Relaxed structures: BaSrZn2SiSn

In BaSrZn2SiSn, every Sn atom was replaced by Al, Ga or Ge. Each began in the structure of BaSrZn2SiSn, and the atoms and the lattice relaxed within its symmetry.

BaSrZn2SiSn (P3m1), relaxed in PBEsol (our DFT code):
{"group": "P3m1", "cell": {"a": 4.441, "c": 9.383}, "sites": [["Ba", "1b", "1/3", "2/3", 0.001], ["Si", "1a", 0, 0, 0.2475], ["Sn", "1c", "2/3", "1/3", 0.7268], ["Sr", "1b", "1/3", "2/3", 0.4764], ["Zn", "1a", 0, 0, 0.7263], ["Zn", "1c", "2/3", "1/3", 0.2507]]}

BaSrZn2SiSn (P3m1), relaxed in LDA (GPAW):
{"group": "P3m1", "cell": {"a": 4.385, "c": 9.294}, "sites": [["Ba", "1b", "1/3", "2/3", 0.0004], ["Si", "1a", 0, 0, 0.2486], ["Sn", "1c", "2/3", "1/3", 0.7259], ["Sr", "1b", "1/3", "2/3", 0.4767], ["Zn", "1a", 0, 0, 0.7254], ["Zn", "1c", "2/3", "1/3", 0.2515]]}

BaSrZn2SiSn (P3m1), relaxed in vdW-DF2 (VASP):
{"group": "P3m1", "cell": {"a": 4.667, "c": 9.654}, "sites": [["Ba", "1b", "1/3", "2/3", 0.0006], ["Si", "1a", 0, 0, 0.2473], ["Sn", "1c", "2/3", "1/3", 0.7279], ["Sr", "1b", "1/3", "2/3", 0.4771], ["Zn", "1a", 0, 0, 0.7218], ["Zn", "1c", "2/3", "1/3", 0.254]]}

BaSrZn2SiSn (P3m1), relaxed in r2SCAN+SOC (our DFT code):
{"group": "P3m1", "cell": {"a": 4.481, "c": 9.557}, "sites": [["Ba", "1b", "1/3", "2/3", 0.9996], ["Si", "1a", 0, 0, 0.2481], ["Sn", "1c", "2/3", "1/3", 0.7269], ["Sr", "1b", "1/3", "2/3", 0.4775], ["Zn", "1a", 0, 0, 0.7253], ["Zn", "1c", "2/3", "1/3", 0.2512]]}

BaSrZn2SiSn (P3m1), relaxed in HSE06 (our DFT code):
{"group": "P3m1", "cell": {"a": 4.529, "c": 9.439}, "sites": [["Ba", "1b", "1/3", "2/3", 0.9986], ["Si", "1a", 0, 0, 0.2471], ["Sn", "1c", "2/3", "1/3", 0.7273], ["Sr", "1b", "1/3", "2/3", 0.4789], ["Zn", "1a", 0, 0, 0.7245], ["Zn", "1c", "2/3", "1/3", 0.2522]]}

BaSrZn2SiSn (P3m1), relaxed in WC (SIESTA):
{"group": "P3m1", "cell": {"a": 4.467, "c": 9.186}, "sites": [["Ba", "1b", "1/3", "2/3", 0.9993], ["Si", "1a", 0, 0, 0.248], ["Sn", "1c", "2/3", "1/3", 0.7266], ["Sr", "1b", "1/3", "2/3", 0.4781], ["Zn", "1a", 0, 0, 0.7244], ["Zn", "1c", "2/3", "1/3", 0.2522]]}

BaSrZn2SiAl (P3m1), relaxed in PBEsol (our DFT code):
{"group": "P3m1", "cell": {"a": 4.317, "c": 9.61}, "sites": [["Al", "1c", "2/3", "1/3", 0.7266], ["Ba", "1b", "1/3", "2/3", 0.9996], ["Si", "1a", 0, 0, 0.2453], ["Sr", "1b", "1/3", "2/3", 0.4772], ["Zn", "1a", 0, 0, 0.7278], ["Zn", "1c", "2/3", "1/3", 0.252]]}

BaSrZn2SiAl (P3m1), relaxed in vdW-DF2 (VASP):
{"group": "P3m1", "cell": {"a": 4.496, "c": 9.907}, "sites": [["Al", "1c", "2/3", "1/3", 0.7261], ["Ba", "1b", "1/3", "2/3", 0.9991], ["Si", "1a", 0, 0, 0.2453], ["Sr", "1b", "1/3", "2/3", 0.4773], ["Zn", "1a", 0, 0, 0.7257], ["Zn", "1c", "2/3", "1/3", 0.255]]}

BaSrZn2SiAl (P3m1), relaxed in r2SCAN+SOC (our DFT code):
{"group": "P3m1", "cell": {"a": 4.357, "c": 9.804}, "sites": [["Al", "1c", "2/3", "1/3", 0.7264], ["Ba", "1b", "1/3", "2/3", 0.9996], ["Si", "1a", 0, 0, 0.2459], ["Sr", "1b", "1/3", "2/3", 0.477], ["Zn", "1a", 0, 0, 0.7274], ["Zn", "1c", "2/3", "1/3", 0.2523]]}

BaSrZn2SiAl (P3m1), relaxed in HSE06 (our DFT code):
{"group": "P3m1", "cell": {"a": 4.406, "c": 9.777}, "sites": [["Al", "1c", "2/3", "1/3", 0.7266], ["Ba", "1b", "1/3", "2/3", 0.0027], ["Si", "1a", 0, 0, 0.2444], ["Sr", "1b", "1/3", "2/3", 0.4743], ["Zn", "1a", 0, 0, 0.7279], ["Zn", "1c", "2/3", "1/3", 0.2526]]}

BaSrZn2SiAl (P3m1), relaxed in WC (SIESTA):
{"group": "P3m1", "cell": {"a": 4.323, "c": 9.515}, "sites": [["Al", "1c", "2/3", "1/3", 0.7279], ["Ba", "1b", "1/3", "2/3", 0.9992], ["Si", "1a", 0, 0, 0.2454], ["Sr", "1b", "1/3", "2/3", 0.4777], ["Zn", "1a", 0, 0, 0.7263], ["Zn", "1c", "2/3", "1/3", 0.2521]]}

BaSrZn2SiGa (P3m1), relaxed in PBEsol (our DFT code):
{"group": "P3m1", "cell": {"a": 4.291, "c": 9.511}, "sites": [["Ba", "1b", "1/3", "2/3", 0.9951], ["Ga", "1c", "2/3", "1/3", 0.7262], ["Si", "1a", 0, 0, 0.2458], ["Sr", "1b", "1/3", "2/3", 0.482], ["Zn", "1a", 0, 0, 0.7275], ["Zn", "1c", "2/3", "1/3", 0.252]]}

BaSrZn2SiGa (P3m1), relaxed in vdW-DF2 (VASP):
{"group": "P3m1", "cell": {"a": 4.528, "c": 9.725}, "sites": [["Ba", "1b", "1/3", "2/3", 0.995], ["Ga", "1c", "2/3", "1/3", 0.7271], ["Si", "1a", 0, 0, 0.2456], ["Sr", "1b", "1/3", "2/3", 0.4812], ["Zn", "1a", 0, 0, 0.7243], ["Zn", "1c", "2/3", "1/3", 0.2554]]}

BaSrZn2SiGa (P3m1), relaxed in r2SCAN+SOC (our DFT code):
{"group": "P3m1", "cell": {"a": 4.329, "c": 9.696}, "sites": [["Ba", "1b", "1/3", "2/3", 0.9949], ["Ga", "1c", "2/3", "1/3", 0.7261], ["Si", "1a", 0, 0, 0.2463], ["Sr", "1b", "1/3", "2/3", 0.4818], ["Zn", "1a", 0, 0, 0.727], ["Zn", "1c", "2/3", "1/3", 0.2525]]}

BaSrZn2SiGa (P3m1), relaxed in HSE06 (our DFT code):
{"group": "P3m1", "cell": {"a": 4.389, "c": 9.679}, "sites": [["Ba", "1b", "1/3", "2/3", 0.998], ["Ga", "1c", "2/3", "1/3", 0.7272], ["Si", "1a", 0, 0, 0.2449], ["Sr", "1b", "1/3", "2/3", 0.4786], ["Zn", "1a", 0, 0, 0.7275], ["Zn", "1c", "2/3", "1/3", 0.2525]]}

BaSrZn2SiGa (P3m1), relaxed in WC (SIESTA):
{"group": "P3m1", "cell": {"a": 4.301, "c": 9.386}, "sites": [["Ba", "1b", "1/3", "2/3", 0.9938], ["Ga", "1c", "2/3", "1/3", 0.7276], ["Si", "1a", 0, 0, 0.2459], ["Sr", "1b", "1/3", "2/3", 0.4829], ["Zn", "1a", 0, 0, 0.7262], ["Zn", "1c", "2/3", "1/3", 0.2522]]}

BaSrZn2SiGe (P3m1), relaxed in PBEsol (our DFT code):
{"group": "P3m1", "cell": {"a": 4.3, "c": 9.298}, "sites": [["Ba", "1b", "1/3", "2/3", 0.9908], ["Ge", "1c", "2/3", "1/3", 0.7271], ["Si", "1a", 0, 0, 0.2486], ["Sr", "1b", "1/3", "2/3", 0.4858], ["Zn", "1a", 0, 0, 0.726], ["Zn", "1c", "2/3", "1/3", 0.2503]]}

BaSrZn2SiGe (P3m1), relaxed in LDA (GPAW):
{"group": "P3m1", "cell": {"a": 4.244, "c": 9.245}, "sites": [["Ba", "1b", "1/3", "2/3", 0.9904], ["Ge", "1c", "2/3", "1/3", 0.726], ["Si", "1a", 0, 0, 0.2497], ["Sr", "1b", "1/3", "2/3", 0.4862], ["Zn", "1a", 0, 0, 0.7258], ["Zn", "1c", "2/3", "1/3", 0.2506]]}

BaSrZn2SiGe (P3m1), relaxed in vdW-DF2 (VASP):
{"group": "P3m1", "cell": {"a": 4.515, "c": 9.558}, "sites": [["Ba", "1b", "1/3", "2/3", 0.9909], ["Ge", "1c", "2/3", "1/3", 0.7276], ["Si", "1a", 0, 0, 0.2482], ["Sr", "1b", "1/3", "2/3", 0.4853], ["Zn", "1a", 0, 0, 0.7235], ["Zn", "1c", "2/3", "1/3", 0.253]]}

BaSrZn2SiGe (P3m1), relaxed in r2SCAN+SOC (our DFT code):
{"group": "P3m1", "cell": {"a": 4.344, "c": 9.415}, "sites": [["Ba", "1b", "1/3", "2/3", 0.9898], ["Ge", "1c", "2/3", "1/3", 0.7271], ["Si", "1a", 0, 0, 0.2489], ["Sr", "1b", "1/3", "2/3", 0.4867], ["Zn", "1a", 0, 0, 0.7249], ["Zn", "1c", "2/3", "1/3", 0.2512]]}

BaSrZn2SiGe (P3m1), relaxed in HSE06 (our DFT code):
{"group": "P3m1", "cell": {"a": 4.391, "c": 9.327}, "sites": [["Ba", "1b", "1/3", "2/3", 0.9896], ["Ge", "1c", "2/3", "1/3", 0.7279], ["Si", "1a", 0, 0, 0.2481], ["Sr", "1b", "1/3", "2/3", 0.4867], ["Zn", "1a", 0, 0, 0.7244], ["Zn", "1c", "2/3", "1/3", 0.2518]]}

BaSrZn2SiGe (P3m1), relaxed in WC (SIESTA):
{"group": "P3m1", "cell": {"a": 4.326, "c": 9.144}, "sites": [["Ba", "1b", "1/3", "2/3", 0.9897], ["Ge", "1c", "2/3", "1/3", 0.7274], ["Si", "1a", 0, 0, 0.2486], ["Sr", "1b", "1/3", "2/3", 0.4867], ["Zn", "1a", 0, 0, 0.7248], ["Zn", "1c", "2/3", "1/3", 0.2513]]}

BaSrZn2SiGa (P3m1), held on the lattice of BaSrZn2SiSn, relaxed in r2SCAN (our DFT code):
{"group": "P3m1", "cell": {"a": 4.48, "c": 9.567}, "sites": [["Ba", "1b", "1/3", "2/3", 0.9952], ["Ga", "1c", "2/3", "1/3", 0.7268], ["Si", "1a", 0, 0, 0.2464], ["Sr", "1b", "1/3", "2/3", 0.4817], ["Zn", "1a", 0, 0, 0.7249], ["Zn", "1c", "2/3", "1/3", 0.2536]]}

BaSrZn2SiGa (P3m1), held on the lattice of BaSrZn2SiSn, relaxed in PBEsol (our DFT code):
{"group": "P3m1", "cell": {"a": 4.441, "c": 9.383}, "sites": [["Ba", "1b", "1/3", "2/3", 0.9948], ["Ga", "1c", "2/3", "1/3", 0.7269], ["Si", "1a", 0, 0, 0.2459], ["Sr", "1b", "1/3", "2/3", 0.4823], ["Zn", "1a", 0, 0, 0.7251], ["Zn", "1c", "2/3", "1/3", 0.2537]]}

BaSrZn2SiGa (P3m1), held on the lattice of BaSrZn2SiSn, relaxed in vdW-DF2 (VASP):
{"group": "P3m1", "cell": {"a": 4.669, "c": 9.648}, "sites": [["Ba", "1b", "1/3", "2/3", 0.9952], ["Ga", "1c", "2/3", "1/3", 0.7272], ["Si", "1a", 0, 0, 0.2446], ["Sr", "1b", "1/3", "2/3", 0.4813], ["Zn", "1a", 0, 0, 0.7226], ["Zn", "1c", "2/3", "1/3", 0.2577]]}

BaSrZn2SiGa (P3m1), held on the lattice of BaSrZn2SiSn, relaxed in r2SCAN+SOC (our DFT code):
{"group": "P3m1", "cell": {"a": 4.481, "c": 9.557}, "sites": [["Ba", "1b", "1/3", "2/3", 0.9951], ["Ga", "1c", "2/3", "1/3", 0.7269], ["Si", "1a", 0, 0, 0.2464], ["Sr", "1b", "1/3", "2/3", 0.4818], ["Zn", "1a", 0, 0, 0.7249], ["Zn", "1c", "2/3", "1/3", 0.2536]]}

BaSrZn2SiGa (P3m1), held on the lattice of BaSrZn2SiSn, relaxed in HSE06 (our DFT code):
{"group": "P3m1", "cell": {"a": 4.529, "c": 9.44}, "sites": [["Ba", "1b", "1/3", "2/3", 0.9964], ["Ga", "1c", "2/3", "1/3", 0.7276], ["Si", "1a", 0, 0, 0.2455], ["Sr", "1b", "1/3", "2/3", 0.4799], ["Zn", "1a", 0, 0, 0.7249], ["Zn", "1c", "2/3", "1/3", 0.2542]]}

BaSrZn2SiGa (P3m1), held on the lattice of BaSrZn2SiSn, relaxed in WC (SIESTA):
{"group": "P3m1", "cell": {"a": 4.467, "c": 9.187}, "sites": [["Ba", "1b", "1/3", "2/3", 0.9921], ["Ga", "1c", "2/3", "1/3", 0.7267], ["Si", "1a", 0, 0, 0.2473], ["Sr", "1b", "1/3", "2/3", 0.4843], ["Zn", "1a", 0, 0, 0.7233], ["Zn", "1c", "2/3", "1/3", 0.2549]]}
